Relaxed structures: HfSTe

Biaxial strain was applied to a sheet of HfSTe in its plane. Positive strain is tensile. Only the atoms relaxed in the strained cells.

A sheet of HfSTe, -0.5% biaxial strain in its plane, relaxed in PBEsol (GPAW):
3
Lattice="1.8565 3.2155 0 -3.713 0 0 0 0 16.2338" pbc="T T F"
Te 0 0 6.502
Hf -1.856 1.072 8.413
S 0 2.144 9.73

A sheet of HfSTe, +0.5% biaxial strain in its plane, relaxed in PBEsol (GPAW):
3
Lattice="1.8752 3.2479 0 -3.7503 0 0 0 0 16.2338" pbc="T T F"
Te 0 0 6.518
Hf -1.875 1.083 8.415
S 0 2.165 9.712

A sheet of HfSTe, +1% biaxial strain in its plane, relaxed in PBEsol (GPAW):
3
Lattice="1.8845 3.264 0 -3.769 0 0 0 0 16.2338" pbc="T T F"
Te 0 0 6.526
Hf -1.884 1.088 8.416
S 0 2.176 9.703
